Relaxed structures: Mg5In4Al

Films of Mg5In4Al with (110) faces were cut to different thicknesses. Each has the bulk's composition, and bare surfaces. The in-plane lattice was held at the bulk's, and all atoms relaxed.

The (110) surface of Mg5In4Al (P4/mmm), 4.5 Å film, relaxed in r2SCAN:
20
Lattice="21.4544 0 0 0 4.5238 0 0 0 15.2582" pbc="T T F"
In 6.389 0 6.375
In 15.066 0 6.375
In 2.128 0 6.485
In 19.326 0 6.485
Mg 0 2.262 6.461
Mg 4.328 2.262 6.522
Mg 8.461 2.262 6.538
Mg 12.993 2.262 6.538
Mg 17.126 2.262 6.522
Al 10.727 0 6.907
Al 10.727 2.262 8.351
Mg 4.328 0 8.737
Mg 8.461 0 8.72
Mg 12.993 0 8.72
Mg 17.126 0 8.737
Mg 0 0 8.798
In 2.128 2.262 8.773
In 19.326 2.262 8.773
In 6.389 2.262 8.884
In 15.066 2.262 8.884

The (110) surface of Mg5In4Al (P4/mmm), 4.5 Å film, relaxed in PBEsol:
20
Lattice="21.3487 0 0 0 4.5162 0 0 0 15.2582" pbc="T T F"
In 6.366 0 6.387
In 14.983 0 6.387
Mg 0 2.258 6.437
In 2.111 0 6.481
In 19.237 0 6.481
Mg 4.299 2.258 6.491
Mg 8.441 2.258 6.503
Mg 12.908 2.258 6.503
Mg 17.05 2.258 6.491
Al 10.674 0 6.87
Al 10.674 2.258 8.388
Mg 0 0 8.821
Mg 4.299 0 8.767
Mg 8.441 0 8.755
Mg 12.908 0 8.755
Mg 17.05 0 8.767
In 2.111 2.258 8.777
In 19.237 2.258 8.777
In 6.366 2.258 8.872
In 14.983 2.258 8.872

The (110) surface of Mg5In4Al (P4/mmm), 6.8 Å film, relaxed in r2SCAN:
30
Lattice="21.4544 0 0 0 4.5238 0 0 0 17.5163" pbc="T T F"
In 6.412 0 6.341
In 15.043 0 6.341
In 2.147 0 6.375
In 19.307 0 6.375
Mg 0 2.262 6.475
Mg 4.265 2.262 6.45
Mg 17.19 2.262 6.45
Mg 8.656 2.262 6.633
Mg 12.798 2.262 6.633
Al 10.727 0 7.15
Mg 0 0 8.758
Mg 4.287 0 8.758
Mg 8.37 0 8.758
Mg 13.084 0 8.758
Mg 17.168 0 8.758
In 2.141 2.262 8.758
In 6.36 2.262 8.758
Al 10.727 2.262 8.758
In 15.095 2.262 8.758
In 19.314 2.262 8.758
Al 10.727 0 10.366
Mg 8.656 2.262 10.883
Mg 12.798 2.262 10.883
Mg 0 2.262 11.041
In 2.147 0 11.141
In 19.307 0 11.141
Mg 4.265 2.262 11.066
Mg 17.19 2.262 11.066
In 6.412 0 11.176
In 15.043 0 11.176

The (110) surface of Mg5In4Al (P4/mmm), 6.8 Å film, relaxed in PBEsol:
30
Lattice="21.3487 0 0 0 4.5162 0 0 0 17.5163" pbc="T T F"
In 2.127 0 6.371
In 6.367 0 6.365
In 14.981 0 6.365
In 19.222 0 6.371
Mg 0 2.258 6.439
Mg 4.231 2.258 6.43
Mg 17.118 2.258 6.43
Mg 8.605 2.258 6.612
Mg 12.743 2.258 6.612
Al 10.674 0 7.128
Mg 0 0 8.758
Mg 4.245 0 8.758
Mg 8.325 0 8.758
Mg 13.023 0 8.758
Mg 17.104 0 8.758
In 2.115 2.258 8.758
In 6.31 2.258 8.758
Al 10.674 2.258 8.758
In 15.039 2.258 8.758
In 19.234 2.258 8.758
Al 10.674 0 10.389
Mg 8.605 2.258 10.904
Mg 12.743 2.258 10.904
In 2.127 0 11.146
In 19.222 0 11.146
Mg 0 2.258 11.077
Mg 4.231 2.258 11.086
Mg 17.118 2.258 11.086
In 6.367 0 11.152
In 14.981 0 11.152

The (110) surface of Mg5In4Al (P4/mmm), 9.0 Å film, relaxed in r2SCAN:
40
Lattice="21.4544 0 0 0 4.5238 0 0 0 19.7745" pbc="T T F"
In 6.516 0 6.236
In 14.938 0 6.236
In 2.137 0 6.378
In 19.318 0 6.378
Mg 0 2.262 6.41
Mg 4.258 2.262 6.363
Mg 17.196 2.262 6.363
Mg 8.827 2.262 6.703
Mg 12.627 2.262 6.703
Al 10.727 0 7.339
In 6.369 2.262 8.558
In 15.085 2.262 8.558
Mg 0 0 8.74
Mg 4.338 0 8.718
Mg 17.117 0 8.718
In 2.147 2.262 8.695
In 19.307 2.262 8.695
Mg 8.352 0 8.851
Mg 13.102 0 8.851
Al 10.727 2.262 9.033
Al 10.727 0 10.741
Mg 8.352 2.262 10.924
Mg 13.102 2.262 10.924
Mg 0 2.262 11.034
In 2.147 0 11.079
In 19.307 0 11.079
Mg 4.338 2.262 11.056
Mg 17.117 2.262 11.056
In 6.369 0 11.216
In 15.085 0 11.216
Al 10.727 2.262 12.436
Mg 8.827 0 13.071
Mg 12.627 0 13.071
Mg 0 0 13.365
Mg 4.258 0 13.412
Mg 17.196 0 13.412
In 2.137 2.262 13.397
In 19.318 2.262 13.397
In 6.516 2.262 13.539
In 14.938 2.262 13.539

The (110) surface of Mg5In4Al (P4/mmm), 9.0 Å film, relaxed in PBEsol:
40
Lattice="21.3487 0 0 0 4.5162 0 0 0 19.7745" pbc="T T F"
In 6.513 0 6.314
In 14.835 0 6.314
In 2.147 0 6.379
In 19.201 0 6.379
Mg 0 2.258 6.392
Mg 4.287 2.258 6.381
Mg 17.062 2.258 6.381
Mg 8.76 2.258 6.585
Mg 12.589 2.258 6.585
Al 10.674 0 7.083
In 6.388 2.258 8.628
In 14.961 2.258 8.628
Mg 0 0 8.74
Mg 4.313 0 8.727
Mg 17.036 0 8.727
In 2.144 2.258 8.704
In 19.204 2.258 8.704
Mg 8.442 0 8.834
Mg 12.906 0 8.834
Al 10.674 2.258 8.918
Al 10.674 0 10.856
Mg 8.442 2.258 10.941
Mg 12.906 2.258 10.941
Mg 0 2.258 11.035
Mg 4.313 2.258 11.048
Mg 17.036 2.258 11.048
In 2.144 0 11.071
In 6.388 0 11.146
In 14.961 0 11.146
In 19.204 0 11.071
Al 10.674 2.258 12.691
Mg 8.76 0 13.189
Mg 12.589 0 13.189
Mg 0 0 13.382
Mg 4.287 0 13.393
Mg 17.062 0 13.393
In 2.147 2.258 13.395
In 19.201 2.258 13.395
In 6.513 2.258 13.46
In 14.835 2.258 13.46
